Relaxed structures: CoWP2

Films of CoWP2 with (11-20) faces were cut to different thicknesses. Each has the bulk's composition, and bare surfaces. The in-plane lattice was held at the bulk's, and all atoms relaxed.

CoWP2 (P63/mmc), relaxed in N12 (VASP):
{"group": "P6_3/mmc", "cell": {"a": 3.235, "c": 11.139}, "sites": [["Co", "2a", 0, 0, 0], ["P", "4f", "1/3", "2/3", 0.1082], ["W", "2b", 0, 0, 0.25]]}

The (11-20) surface of CoWP2 (P63/mmc), 4.9 Å film, relaxed in r2SCAN (VASP):
24
Lattice="11.1482 0 0 0 5.6999 0 0 0 16.2745" pbc="T T F"
P 6.704 0.968 6.369
P 10.019 0.968 6.369
P 1.13 4.732 6.369
P 4.445 4.732 6.369
Co 0 2.85 6.81
Co 5.574 2.85 6.81
W 8.361 2.658 6.92
W 2.787 3.042 6.92
Co 0 0 8.137
Co 5.574 0 8.137
W 8.361 0.13 8.137
P 1.206 1.733 8.137
P 4.368 1.733 8.137
P 6.78 3.967 8.137
P 9.942 3.967 8.137
W 2.787 5.57 8.137
W 8.361 2.658 9.354
W 2.787 3.042 9.354
Co 0 2.85 9.464
Co 5.574 2.85 9.464
P 6.704 0.968 9.905
P 10.019 0.968 9.905
P 1.13 4.732 9.905
P 4.445 4.732 9.905

The (11-20) surface of CoWP2 (P63/mmc), 4.9 Å film, relaxed in PBEsol (Quantum ESPRESSO):
24
Lattice="11.0816 0 0 0 5.6673 0 0 0 16.2745" pbc="T T F"
P 6.692 0.921 6.4
P 9.93 0.921 6.4
P 1.152 4.746 6.4
P 4.389 4.746 6.4
Co 0 2.834 6.564
Co 5.541 2.834 6.564
W 8.311 2.676 6.933
W 2.77 2.991 6.933
Co 0 0 8.137
Co 5.541 0 8.137
W 8.311 0.107 8.137
P 1.028 1.838 8.137
P 4.513 1.838 8.137
P 6.569 3.829 8.137
P 10.054 3.829 8.137
W 2.77 5.56 8.137
W 8.311 2.676 9.341
W 2.77 2.991 9.341
Co 0 2.834 9.71
Co 5.541 2.834 9.71
P 6.692 0.921 9.875
P 9.93 0.921 9.875
P 1.152 4.746 9.875
P 4.389 4.746 9.875

The (11-20) surface of CoWP2 (P63/mmc), 4.9 Å film, relaxed in N12 (VASP):
24
Lattice="11.1394 0 0 0 5.6039 0 0 0 16.2745" pbc="T T F"
P 6.753 0.903 6.427
P 9.956 0.903 6.427
P 1.183 4.701 6.427
P 4.387 4.701 6.427
Co 0 2.802 6.563
Co 5.57 2.802 6.563
W 8.355 2.645 6.936
W 2.785 2.959 6.936
Co 0 0 8.137
Co 5.57 0 8.137
W 8.355 0.052 8.137
P 1.039 1.83 8.137
P 4.531 1.83 8.137
P 6.609 3.774 8.137
P 10.101 3.774 8.137
W 2.785 5.552 8.137
W 8.355 2.645 9.339
W 2.785 2.959 9.339
Co 0 2.802 9.711
Co 5.57 2.802 9.711
P 6.753 0.903 9.848
P 9.956 0.903 9.848
P 1.183 4.701 9.848
P 4.387 4.701 9.848

The (11-20) surface of CoWP2 (P63/mmc), 4.9 Å film, relaxed in LDA (SIESTA):
24
Lattice="11.0357 0 0 0 5.6502 0 0 0 16.2745" pbc="T T F"
P 6.624 0.941 6.376
P 9.93 0.941 6.376
P 1.106 4.709 6.376
P 4.412 4.709 6.376
Co 0 2.825 6.805
Co 5.518 2.825 6.805
W 8.277 2.624 6.927
W 2.759 3.027 6.927
Co 0 0 8.137
Co 5.518 0 8.137
W 8.277 0.129 8.137
P 1.189 1.723 8.137
P 4.329 1.723 8.137
P 6.707 3.927 8.137
P 9.847 3.927 8.137
W 2.759 5.521 8.137
W 8.277 2.624 9.348
W 2.759 3.027 9.348
Co 0 2.825 9.469
Co 5.518 2.825 9.469
P 6.624 0.941 9.898
P 9.93 0.941 9.898
P 1.106 4.709 9.898
P 4.412 4.709 9.898

The (11-20) surface of CoWP2 (P63/mmc), 6.5 Å film, relaxed in r2SCAN (VASP):
32
Lattice="11.1482 0 0 0 5.6999 0 0 0 17.9117" pbc="T T F"
P 6.738 1.075 6.198
P 9.985 1.075 6.198
P 1.164 4.625 6.198
P 4.411 4.625 6.198
Co 0 2.85 6.767
Co 5.574 2.85 6.767
W 8.361 2.602 6.993
W 2.787 3.098 6.993
Co 0 0 7.822
Co 5.574 0 7.822
W 8.361 0.066 8.101
W 2.787 5.634 8.101
P 1.134 1.845 8.239
P 4.44 1.845 8.239
P 6.708 3.855 8.239
P 10.014 3.855 8.239
P 6.708 1.005 9.673
P 10.014 1.005 9.673
P 1.134 4.695 9.673
P 4.44 4.695 9.673
W 2.787 2.784 9.811
W 8.361 2.916 9.811
Co 0 2.85 10.09
Co 5.574 2.85 10.09
W 2.787 0.248 10.919
W 8.361 5.451 10.919
Co 0 0 11.144
Co 5.574 0 11.144
P 1.164 1.775 11.713
P 4.411 1.775 11.713
P 6.738 3.925 11.713
P 9.985 3.925 11.713

The (11-20) surface of CoWP2 (P63/mmc), 6.5 Å film, relaxed in PBEsol (Quantum ESPRESSO):
32
Lattice="11.0816 0 0 0 5.6673 0 0 0 17.9117" pbc="T T F"
P 6.732 1.044 6.25
P 9.89 1.044 6.25
P 1.191 4.623 6.25
P 4.35 4.623 6.25
Co 0 2.834 6.761
Co 5.541 2.834 6.761
W 8.311 2.65 6.987
W 2.77 3.017 6.987
Co 0 0 7.854
Co 5.541 0 7.854
W 8.311 0.058 8.099
W 2.77 5.609 8.099
P 1.105 1.843 8.259
P 4.436 1.843 8.259
P 6.646 3.824 8.259
P 9.976 3.824 8.259
P 6.646 0.99 9.652
P 9.976 0.99 9.652
P 1.105 4.677 9.652
P 4.436 4.677 9.652
W 2.77 2.775 9.813
W 8.311 2.892 9.813
Co 0 2.834 10.058
Co 5.541 2.834 10.058
W 2.77 0.184 10.925
W 8.311 5.484 10.925
Co 0 0 11.151
Co 5.541 0 11.151
P 1.191 1.79 11.661
P 4.35 1.79 11.661
P 6.732 3.877 11.661
P 9.89 3.877 11.661

The (11-20) surface of CoWP2 (P63/mmc), 6.5 Å film, relaxed in N12 (VASP):
32
Lattice="11.1394 0 0 0 5.6039 0 0 0 17.9117" pbc="T T F"
P 6.801 1.03 6.287
P 9.909 1.03 6.287
P 1.231 4.574 6.287
P 4.339 4.574 6.287
Co 0 2.802 6.776
Co 5.57 2.802 6.776
W 8.355 2.64 6.988
W 2.785 2.964 6.988
Co 0 0 7.857
Co 5.57 0 7.857
W 8.355 0.03 8.109
W 2.785 5.574 8.109
P 1.109 1.833 8.284
P 4.461 1.833 8.284
P 6.679 3.771 8.284
P 10.03 3.771 8.284
P 6.679 0.969 9.628
P 10.03 0.969 9.628
P 1.109 4.635 9.628
P 4.461 4.635 9.628
W 2.785 2.772 9.802
W 8.355 2.831 9.802
Co 0 2.802 10.055
Co 5.57 2.802 10.055
W 2.785 0.162 10.924
W 8.355 5.442 10.924
Co 0 0 11.136
Co 5.57 0 11.136
P 1.231 1.772 11.624
P 4.339 1.772 11.624
P 6.801 3.832 11.624
P 9.909 3.832 11.624

The (11-20) surface of CoWP2 (P63/mmc), 6.5 Å film, relaxed in LDA (SIESTA):
32
Lattice="11.0357 0 0 0 5.6502 0 0 0 17.9117" pbc="T T F"
P 6.693 1.047 6.234
P 9.861 1.047 6.234
P 1.175 4.603 6.234
P 4.343 4.603 6.234
Co 0 2.825 6.781
Co 5.518 2.825 6.781
W 8.277 2.619 7.006
W 2.759 3.031 7.006
Co 0 0 7.844
Co 5.518 0 7.844
W 8.277 0.056 8.099
W 2.759 5.594 8.099
P 1.107 1.837 8.266
P 4.411 1.837 8.266
P 6.625 3.813 8.266
P 9.929 3.813 8.266
P 6.625 0.988 9.645
P 9.929 0.988 9.645
P 1.107 4.662 9.645
P 4.411 4.662 9.645
W 2.759 2.769 9.813
W 8.277 2.881 9.813
Co 0 2.825 10.068
Co 5.518 2.825 10.068
W 2.759 0.206 10.906
W 8.277 5.445 10.906
Co 0 0 11.131
Co 5.518 0 11.131
P 1.175 1.778 11.677
P 4.343 1.778 11.677
P 6.693 3.872 11.677
P 9.861 3.872 11.677

The (11-20) surface of CoWP2 (P63/mmc), 8.2 Å film, relaxed in r2SCAN (VASP):
40
Lattice="11.1482 0 0 0 5.6999 0 0 0 19.5489" pbc="T T F"
P 6.696 1.015 6.298
P 10.027 1.015 6.298
P 1.122 4.685 6.298
P 4.452 4.685 6.298
Co 0 2.85 6.81
Co 5.574 2.85 6.81
W 8.361 2.605 6.873
W 2.787 3.095 6.873
Co 0 0 8.035
Co 5.574 0 8.035
W 8.361 0.135 8.112
W 2.787 5.565 8.112
P 1.246 1.816 8.159
P 4.328 1.816 8.159
P 6.82 3.884 8.159
P 9.903 3.884 8.159
P 6.717 0.937 9.774
P 10.005 0.937 9.774
Co 0 2.85 9.774
Co 5.574 2.85 9.774
W 8.361 2.782 9.774
W 2.787 2.918 9.774
P 1.143 4.763 9.774
P 4.431 4.763 9.774
W 8.361 0.135 11.436
P 1.246 1.816 11.39
P 4.328 1.816 11.39
P 6.82 3.884 11.39
P 9.903 3.884 11.39
W 2.787 5.565 11.436
Co 0 0 11.514
Co 5.574 0 11.514
W 8.361 2.605 12.676
Co 0 2.85 12.739
Co 5.574 2.85 12.739
W 2.787 3.095 12.676
P 6.696 1.015 13.251
P 10.027 1.015 13.251
P 1.122 4.685 13.251
P 4.452 4.685 13.251

The (11-20) surface of CoWP2 (P63/mmc), 8.2 Å film, relaxed in PBEsol (Quantum ESPRESSO):
40
Lattice="11.0816 0 0 0 5.6673 0 0 0 19.5489" pbc="T T F"
P 6.666 0.99 6.329
P 9.956 0.99 6.329
P 1.125 4.677 6.329
P 4.415 4.677 6.329
Co 0 2.834 6.802
Co 5.541 2.834 6.802
W 8.311 2.622 6.864
W 2.77 3.045 6.864
Co 0 0 8.046
Co 5.541 0 8.046
W 8.311 0.128 8.128
W 2.77 5.539 8.128
P 1.228 1.811 8.171
P 4.313 1.811 8.171
P 6.769 3.856 8.171
P 9.854 3.856 8.171
P 6.662 0.93 9.774
P 9.961 0.93 9.774
Co 0 2.834 9.774
Co 5.541 2.834 9.774
W 8.311 2.76 9.774
W 2.77 2.908 9.774
P 1.121 4.738 9.774
P 4.42 4.738 9.774
W 8.311 0.128 11.421
P 1.228 1.811 11.378
P 4.313 1.811 11.378
P 6.769 3.856 11.378
P 9.854 3.856 11.378
W 2.77 5.539 11.421
Co 0 0 11.503
Co 5.541 0 11.503
W 8.311 2.622 12.684
Co 0 2.834 12.747
Co 5.541 2.834 12.747
W 2.77 3.045 12.684
P 6.666 0.99 13.22
P 9.956 0.99 13.22
P 1.125 4.677 13.22
P 4.415 4.677 13.22

The (11-20) surface of CoWP2 (P63/mmc), 8.2 Å film, relaxed in N12 (VASP):
40
Lattice="11.1394 0 0 0 5.6039 0 0 0 19.5489" pbc="T T F"
P 6.754 0.981 6.384
P 9.955 0.981 6.384
P 1.184 4.623 6.384
P 4.385 4.623 6.384
Co 0 2.802 6.837
Co 5.57 2.802 6.837
W 8.355 2.637 6.862
W 2.785 2.967 6.862
Co 0 0 8.047
Co 5.57 0 8.047
W 8.355 0.105 8.165
P 1.237 1.791 8.201
P 4.333 1.791 8.201
P 6.806 3.813 8.201
P 9.903 3.813 8.201
W 2.785 5.499 8.165
P 6.694 0.917 9.774
P 10.015 0.917 9.774
W 8.355 2.74 9.774
Co 0 2.802 9.774
Co 5.57 2.802 9.774
W 2.785 2.864 9.774
P 1.124 4.687 9.774
P 4.445 4.687 9.774
P 1.237 1.791 11.348
P 4.333 1.791 11.348
P 6.806 3.813 11.348
P 9.903 3.813 11.348
W 8.355 0.105 11.384
W 2.785 5.499 11.384
Co 0 0 11.502
Co 5.57 0 11.502
W 8.355 2.637 12.687
Co 0 2.802 12.712
Co 5.57 2.802 12.712
W 2.785 2.967 12.687
P 6.754 0.981 13.165
P 9.955 0.981 13.165
P 1.184 4.623 13.165
P 4.385 4.623 13.165

The (11-20) surface of CoWP2 (P63/mmc), 8.2 Å film, relaxed in LDA (SIESTA):
40
Lattice="11.0357 0 0 0 5.6502 0 0 0 19.5489" pbc="T T F"
P 6.643 1.002 6.333
P 9.91 1.002 6.333
P 1.125 4.648 6.333
P 4.393 4.648 6.333
W 8.277 2.62 6.875
Co 0 2.825 6.86
Co 5.518 2.825 6.86
W 2.759 3.03 6.875
Co 0 0 8.039
Co 5.518 0 8.039
W 8.277 0.138 8.141
W 2.759 5.513 8.141
P 1.239 1.794 8.193
P 4.279 1.794 8.193
P 6.756 3.857 8.193
P 9.797 3.857 8.193
P 6.629 0.927 9.774
P 9.924 0.927 9.774
W 8.277 2.748 9.774
Co 0 2.825 9.774
Co 5.518 2.825 9.774
W 2.759 2.903 9.774
P 1.111 4.723 9.774
P 4.406 4.723 9.774
W 8.277 0.138 11.408
P 1.239 1.794 11.356
P 4.279 1.794 11.356
P 6.756 3.857 11.356
P 9.797 3.857 11.356
W 2.759 5.513 11.408
Co 0 0 11.51
Co 5.518 0 11.51
W 8.277 2.62 12.674
Co 0 2.825 12.689
Co 5.518 2.825 12.689
W 2.759 3.03 12.674
P 6.643 1.002 13.216
P 9.91 1.002 13.216
P 1.125 4.648 13.216
P 4.393 4.648 13.216
